Relaxed structures: Li2TaNbO6

A uniaxial stress strained Li2TaNbO6 along [010]. Positive strain is tensile. Indices refer to the conventional cell of the ordered crystal (C2). The atoms and the rest of the lattice relaxed, so that the only stress is the imposed one.

Li2TaNbO6 (C2), +0.5% uniaxial strain along [010], relaxed in PBE (VASP):
{"group": "C2", "cell": {"a": 5.09, "b": 9.771, "c": 5.145, "beta": 100.22}, "sites": [["Li", "2b", 0, 0.3281, 0.5], ["Li", "2b", 0, 0.6708, 0.5], ["Nb", "2a", 0, 0.1557, 0], ["O", "4c", 0.1889, 0.0003, 0.1988], ["O", "4c", 0.247, 0.2097, 0.7673], ["O", "4c", 0.2473, 0.7906, 0.7647], ["Ta", "2a", 0, 0.8441, 0]]}

Li2TaNbO6 (C2), +1% uniaxial strain along [010], relaxed in PBE (VASP):
{"group": "C2", "cell": {"a": 5.082, "b": 9.82, "c": 5.145, "beta": 99.94}, "sites": [["Li", "2b", 0, 0.3274, 0.5], ["Li", "2b", 0, 0.6717, 0.5], ["Nb", "2a", 0, 0.1553, 0], ["O", "4c", 0.1884, 0.0003, 0.1978], ["O", "4c", 0.2472, 0.2103, 0.7675], ["O", "4c", 0.2474, 0.79, 0.7648], ["Ta", "2a", 0, 0.8445, 0]]}

Li2TaNbO6 (C2), +1.5% uniaxial strain along [010], relaxed in PBE (VASP):
{"group": "C2", "cell": {"a": 5.074, "b": 9.869, "c": 5.144, "beta": 99.67}, "sites": [["Li", "2b", 0, 0.3266, 0.5], ["Li", "2b", 0, 0.6725, 0.5], ["Nb", "2a", 0, 0.1548, 0], ["O", "4c", 0.1878, 0.0003, 0.1969], ["O", "4c", 0.2473, 0.2108, 0.7678], ["O", "4c", 0.2475, 0.7895, 0.7649], ["Ta", "2a", 0, 0.8449, 0]]}

Li2TaNbO6 (C2), +1.5% uniaxial strain along [010], other dimensions held, relaxed in PBE (VASP):
{"group": "C2", "cell": {"a": 5.097, "b": 9.869, "c": 5.146, "beta": 100.51}, "sites": [["Li", "2b", 0, 0.3277, 0.5], ["Li", "2b", 0, 0.6713, 0.5], ["Nb", "2a", 0, 0.1552, 0], ["O", "4c", 0.1891, 0.0003, 0.1979], ["O", "4c", 0.2443, 0.2109, 0.7676], ["O", "4c", 0.2446, 0.7894, 0.7649], ["Ta", "2a", 0, 0.8445, 0]]}
